NbW2CN2 (Cm)

The starting structure is that of WN (P-6m2), with 1/3 of the N replaced by C and 1/3 of the W replaced by Nb in one ordered arrangement.

Method
Structure relaxed by PBEsol in the program VASP. Relaxed separately: the machine-learned potential PET-OMAD-S.

Computing times, on virtual CPUs of a shared server
Method | k-points | One run
PBEsol (VASP) | 13×13×6 | 2.7 min on 2 CPUs
LAK (VASP) | 13×13×6 | 2.8 min on 4 CPUs
PET-OMAD-S | n/a | under 1 s on 1 CPU
One run is the wall time to compute the 6-atom cell from scratch, at fixed geometry with those k-points, plus any analysis of its bands, orbitals and charges, which differs between methods.

The density of states is a broadened average over interpolated bands, and can be 20% or more from the value at the Fermi level itself. The formation energy's elemental references include diamond-cubic C. The k-mesh alone can make changes of about 3% in the density of states, so its trend here is hardly resolved.

Structure
The crystal is monoclinic (Cm). Its primitive cell in JSON:
{"lattice_angstrom": [[3.7838, -1.4491, -0.0668], [3.7838, 1.4491, -0.0668], [-1.1186, 0.0, 5.6707]], "species": ["C", "N", "N", "Nb", "W", "W"], "fractional": [[0.7788, 0.7788, 0.4403], [0.4461, 0.4461, 0.1151], [0.1081, 0.1081, 0.7771], [0.8326, 0.8326, 0.8333], [0.1671, 0.1671, 0.1692], [0.5006, 0.5006, 0.4983]]}

Stability
At 0 K, PET-OMAD-S finds no imaginary vibration in a supercell of 48 atoms.

Properties
Property | Method and value
Formation energy (eV/atom) | PBEsol gives −0.686, PET-OMAD-S gives −0.663
Bulk modulus (GPa) | PET-OMAD-S gives 350
Density of states within 0.4 eV of E_F (states/eV per atom) | PBEsol gives 0.27